Relaxed structures: Mg2CdZnO4

In Mg2CdZnO4, every O atom was replaced by S, Se or Te. Each began in the structure of Mg2CdZnO4, and the atoms and the lattice relaxed within its symmetry.

Mg2CdZnO4 (P3m1), relaxed in r2SCAN (our DFT code):
{"group": "P3m1", "cell": {"a": 3.32, "c": 10.779}, "sites": [["Cd", "1b", "1/3", "2/3", 0.0053], ["Mg", "1c", "2/3", "1/3", 0.2633], ["Mg", "1c", "2/3", "1/3", 0.7344], ["O", "1b", "1/3", "2/3", 0.2108], ["O", "1b", "1/3", "2/3", 0.6833], ["O", "1c", "2/3", "1/3", 0.4458], ["O", "1c", "2/3", "1/3", 0.9161], ["Zn", "1b", "1/3", "2/3", 0.5016]]}

Mg2CdZnO4 (P3m1), relaxed in PBEsol+U (VASP):
{"group": "P3m1", "cell": {"a": 3.308, "c": 10.723}, "sites": [["Cd", "1b", "1/3", "2/3", 0.0063], ["Mg", "1c", "2/3", "1/3", 0.2648], ["Mg", "1c", "2/3", "1/3", 0.7318], ["O", "1b", "1/3", "2/3", 0.2125], ["O", "1b", "1/3", "2/3", 0.6801], ["O", "1c", "2/3", "1/3", 0.4489], ["O", "1c", "2/3", "1/3", 0.9148], ["Zn", "1b", "1/3", "2/3", 0.5014]]}

Mg2CdZnO4 (P3m1), relaxed in PBEsol+D3(BJ) (SIESTA):
{"group": "P3m1", "cell": {"a": 3.326, "c": 10.654}, "sites": [["Cd", "1b", "1/3", "2/3", 0.0049], ["Mg", "1c", "2/3", "1/3", 0.2626], ["Mg", "1c", "2/3", "1/3", 0.7324], ["O", "1b", "1/3", "2/3", 0.2119], ["O", "1b", "1/3", "2/3", 0.6835], ["O", "1c", "2/3", "1/3", 0.4477], ["O", "1c", "2/3", "1/3", 0.9172], ["Zn", "1b", "1/3", "2/3", 0.5004]]}

Mg2CdZnS4 (P3m1), relaxed in r2SCAN (our DFT code):
{"group": "P3m1", "cell": {"a": 3.998, "c": 13.044}, "sites": [["Cd", "1b", "1/3", "2/3", 0.0038], ["Mg", "1c", "2/3", "1/3", 0.2592], ["Mg", "1c", "2/3", "1/3", 0.7405], ["S", "1b", "1/3", "2/3", 0.1983], ["S", "1b", "1/3", "2/3", 0.6808], ["S", "1c", "2/3", "1/3", 0.4478], ["S", "1c", "2/3", "1/3", 0.9284], ["Zn", "1b", "1/3", "2/3", 0.5018]]}

Mg2CdZnS4 (P3m1), relaxed in PBEsol (our DFT code):
{"group": "P3m1", "cell": {"a": 3.98, "c": 12.97}, "sites": [["Cd", "1b", "1/3", "2/3", 0.0037], ["Mg", "1c", "2/3", "1/3", 0.259], ["Mg", "1c", "2/3", "1/3", 0.7408], ["S", "1b", "1/3", "2/3", 0.1974], ["S", "1b", "1/3", "2/3", 0.6804], ["S", "1c", "2/3", "1/3", 0.4484], ["S", "1c", "2/3", "1/3", 0.9296], ["Zn", "1b", "1/3", "2/3", 0.5013]]}

Mg2CdZnSe4 (P3m1), relaxed in r2SCAN (our DFT code):
{"group": "P3m1", "cell": {"a": 4.189, "c": 13.709}, "sites": [["Cd", "1b", "1/3", "2/3", 0.0038], ["Mg", "1c", "2/3", "1/3", 0.2585], ["Mg", "1c", "2/3", "1/3", 0.7417], ["Se", "1b", "1/3", "2/3", 0.1969], ["Se", "1b", "1/3", "2/3", 0.681], ["Se", "1c", "2/3", "1/3", 0.4472], ["Se", "1c", "2/3", "1/3", 0.9297], ["Zn", "1b", "1/3", "2/3", 0.5018]]}

Mg2CdZnSe4 (P3m1), relaxed in PBEsol (our DFT code):
{"group": "P3m1", "cell": {"a": 4.171, "c": 13.641}, "sites": [["Cd", "1b", "1/3", "2/3", 0.0037], ["Mg", "1c", "2/3", "1/3", 0.2583], ["Mg", "1c", "2/3", "1/3", 0.7421], ["Se", "1b", "1/3", "2/3", 0.196], ["Se", "1b", "1/3", "2/3", 0.6804], ["Se", "1c", "2/3", "1/3", 0.4479], ["Se", "1c", "2/3", "1/3", 0.9309], ["Zn", "1b", "1/3", "2/3", 0.5013]]}

Mg2CdZnSe4 (P3m1), relaxed in PBEsol+D3(BJ) (SIESTA):
{"group": "P3m1", "cell": {"a": 4.16, "c": 13.556}, "sites": [["Cd", "1b", "1/3", "2/3", 0.004], ["Mg", "1c", "2/3", "1/3", 0.2582], ["Mg", "1c", "2/3", "1/3", 0.7418], ["Se", "1b", "1/3", "2/3", 0.1969], ["Se", "1b", "1/3", "2/3", 0.6809], ["Se", "1c", "2/3", "1/3", 0.4476], ["Se", "1c", "2/3", "1/3", 0.9308], ["Zn", "1b", "1/3", "2/3", 0.5003]]}

Mg2CdZnTe4 (P3m1), relaxed in r2SCAN (our DFT code):
{"group": "P3m1", "cell": {"a": 4.517, "c": 14.878}, "sites": [["Cd", "1b", "1/3", "2/3", 0.0035], ["Mg", "1c", "2/3", "1/3", 0.2578], ["Mg", "1c", "2/3", "1/3", 0.7443], ["Te", "1b", "1/3", "2/3", 0.1937], ["Te", "1b", "1/3", "2/3", 0.6803], ["Te", "1c", "2/3", "1/3", 0.4468], ["Te", "1c", "2/3", "1/3", 0.9325], ["Zn", "1b", "1/3", "2/3", 0.5016]]}

Mg2CdZnTe4 (P3m1), relaxed in PBEsol (our DFT code):
{"group": "P3m1", "cell": {"a": 4.485, "c": 14.783}, "sites": [["Cd", "1b", "1/3", "2/3", 0.0034], ["Mg", "1c", "2/3", "1/3", 0.2579], ["Mg", "1c", "2/3", "1/3", 0.7448], ["Te", "1b", "1/3", "2/3", 0.1928], ["Te", "1b", "1/3", "2/3", 0.6796], ["Te", "1c", "2/3", "1/3", 0.4475], ["Te", "1c", "2/3", "1/3", 0.9335], ["Zn", "1b", "1/3", "2/3", 0.5011]]}

Mg2CdZnTe4 (P3m1), relaxed in PBEsol+U (VASP):
{"group": "P3m1", "cell": {"a": 4.484, "c": 14.778}, "sites": [["Cd", "1b", "1/3", "2/3", 0.0035], ["Mg", "1c", "2/3", "1/3", 0.2584], ["Mg", "1c", "2/3", "1/3", 0.7444], ["Te", "1b", "1/3", "2/3", 0.1931], ["Te", "1b", "1/3", "2/3", 0.679], ["Te", "1c", "2/3", "1/3", 0.448], ["Te", "1c", "2/3", "1/3", 0.9332], ["Zn", "1b", "1/3", "2/3", 0.5011]]}

Mg2CdZnTe4 (P3m1), relaxed in SCAN+rVV10 (VASP):
{"group": "P3m1", "cell": {"a": 4.491, "c": 14.799}, "sites": [["Cd", "1b", "1/3", "2/3", 0.004], ["Mg", "1c", "2/3", "1/3", 0.2581], ["Mg", "1c", "2/3", "1/3", 0.7447], ["Te", "1b", "1/3", "2/3", 0.194], ["Te", "1b", "1/3", "2/3", 0.6796], ["Te", "1c", "2/3", "1/3", 0.4469], ["Te", "1c", "2/3", "1/3", 0.9332], ["Zn", "1b", "1/3", "2/3", 0.5001]]}
